Relaxed structures: Ge2BiSb3Te8

In Ge2BiSb3Te8, every Te atom was replaced by S or Se. Each began in the structure of Ge2BiSb3Te8, and the atoms and the lattice relaxed within its symmetry.

Ge2BiSb3Te8 (Cm), relaxed in rev-vdW-DF2 (VASP):
{"group": "Cm", "cell": {"a": 26.639, "b": 4.296, "c": 7.501, "beta": 95.57}, "sites": [["Bi", "2a", 0.2139, 0.5, 0.5785], ["Ge", "2a", 0.0014, 0, 0.0008], ["Ge", "2a", 0.4992, 0, 0.4976], ["Sb", "2a", 0.2109, 0, 0.0757], ["Sb", "2a", 0.2906, 0.5, 0.9356], ["Sb", "2a", 0.2926, 0, 0.4226], ["Te", "2a", 0.0569, 0.5, 0.8459], ["Te", "2a", 0.0589, 0, 0.3472], ["Te", "2a", 0.1454, 0, 0.7199], ["Te", "2a", 0.1456, 0.5, 0.2121], ["Te", "2a", 0.3551, 0, 0.788], ["Te", "2a", 0.3614, 0.5, 0.2923], ["Te", "2a", 0.4339, 0.5, 0.6432], ["Te", "2a", 0.4342, 0, 0.1407]]}

Ge2BiSb3Te8 (Cm), relaxed in LDA (SIESTA):
{"group": "Cm", "cell": {"a": 26.084, "b": 4.237, "c": 7.401, "beta": 95.68}, "sites": [["Bi", "2a", 0.2127, 0.5, 0.5736], ["Ge", "2a", 0.0005, 0, 0.0013], ["Ge", "2a", 0.4996, 0, 0.4987], ["Sb", "2a", 0.2124, 0, 0.0721], ["Sb", "2a", 0.2891, 0.5, 0.9322], ["Sb", "2a", 0.2904, 0, 0.4225], ["Te", "2a", 0.0587, 0.5, 0.8516], ["Te", "2a", 0.0606, 0, 0.3528], ["Te", "2a", 0.1428, 0, 0.7177], ["Te", "2a", 0.1439, 0.5, 0.2089], ["Te", "2a", 0.3563, 0, 0.7862], ["Te", "2a", 0.3595, 0.5, 0.2878], ["Te", "2a", 0.4367, 0, 0.146], ["Te", "2a", 0.4368, 0.5, 0.6486]]}

Ge2BiSb3S8 (Cm), unstable to distortion according to a learned potential, relaxed in rev-vdW-DF2 (VASP):
{"group": "Cm", "cell": {"a": 30.242, "b": 3.512, "c": 6.133, "beta": 90.11}, "sites": [["Bi", "2a", 0.215, 0.5, 0.4503], ["Ge", "2a", 0.0001, 0.5, 0.4825], ["Ge", "2a", 0.0019, 0, 0.9885], ["S", "2a", 0.0461, 0, 0.6475], ["S", "2a", 0.0472, 0.5, 0.1561], ["S", "2a", 0.1324, 0.5, 0.7884], ["S", "2a", 0.1474, 0, 0.3059], ["S", "2a", 0.3453, 0, 0.2091], ["S", "2a", 0.3709, 0.5, 0.7099], ["S", "2a", 0.4546, 0.5, 0.3147], ["S", "2a", 0.4561, 0, 0.8234], ["Sb", "2a", 0.1818, 0, 0.9432], ["Sb", "2a", 0.2836, 0.5, 0.0836], ["Sb", "2a", 0.3175, 0, 0.5968]]}

Ge2BiSb3S8 (Cm), unstable to distortion according to a learned potential, relaxed in LDA (SIESTA) (doubtful: it relaxed to a cell whose proportions differ from the given one's by over 8%):
{"group": "Cm", "cell": {"a": 27.78, "b": 3.512, "c": 6.113, "beta": 91.07}, "sites": [["Bi", "2a", 0.2867, 0, 0.4515], ["Ge", "2a", 0.0015, 0.5, 0.4881], ["Ge", "2a", 0.4978, 0.5, 0.9982], ["S", "2a", 0.0481, 0.5, 0.8377], ["S", "2a", 0.0506, 0, 0.3227], ["S", "2a", 0.1239, 0, 0.7166], ["S", "2a", 0.1467, 0.5, 0.2016], ["S", "2a", 0.3584, 0.5, 0.3039], ["S", "2a", 0.3736, 0, 0.7811], ["S", "2a", 0.4488, 0, 0.1618], ["S", "2a", 0.4512, 0.5, 0.6485], ["Sb", "2a", 0.1823, 0.5, 0.5863], ["Sb", "2a", 0.2123, 0, 0.0643], ["Sb", "2a", 0.3184, 0.5, 0.9377]]}

Ge2BiSb3Se8 (Cm), relaxed in rev-vdW-DF2 (VASP):
{"group": "Cm", "cell": {"a": 25.761, "b": 4.011, "c": 6.911, "beta": 94.5}, "sites": [["Bi", "2a", 0.2839, 0, 0.4213], ["Ge", "2a", 0.0023, 0.5, 0.5058], ["Ge", "2a", 0.4977, 0.5, 0.9929], ["Sb", "2a", 0.1975, 0.5, 0.5894], ["Sb", "2a", 0.2047, 0, 0.0396], ["Sb", "2a", 0.3027, 0.5, 0.9321], ["Se", "2a", 0.0644, 0.5, 0.8642], ["Se", "2a", 0.0682, 0, 0.3677], ["Se", "2a", 0.1196, 0, 0.6869], ["Se", "2a", 0.1497, 0.5, 0.2185], ["Se", "2a", 0.3548, 0.5, 0.2818], ["Se", "2a", 0.36, 0, 0.7827], ["Se", "2a", 0.4459, 0.5, 0.6589], ["Se", "2a", 0.4488, 0, 0.1582]]}

Ge2BiSb3Se8 (Cm), relaxed in LDA (SIESTA):
{"group": "Cm", "cell": {"a": 25.672, "b": 3.894, "c": 6.713, "beta": 94.63}, "sites": [["Bi", "2a", 0.2933, 0, 0.4346], ["Ge", "2a", 0.0011, 0.5, 0.5007], ["Ge", "2a", 0.4995, 0.5, 0.9998], ["Sb", "2a", 0.1985, 0.5, 0.5718], ["Sb", "2a", 0.2038, 0, 0.0561], ["Sb", "2a", 0.3006, 0.5, 0.9366], ["Se", "2a", 0.0586, 0.5, 0.8538], ["Se", "2a", 0.0596, 0, 0.3499], ["Se", "2a", 0.1302, 0, 0.706], ["Se", "2a", 0.1383, 0.5, 0.2091], ["Se", "2a", 0.3642, 0.5, 0.2882], ["Se", "2a", 0.3662, 0, 0.7937], ["Se", "2a", 0.4428, 0.5, 0.6494], ["Se", "2a", 0.4432, 0, 0.1504]]}
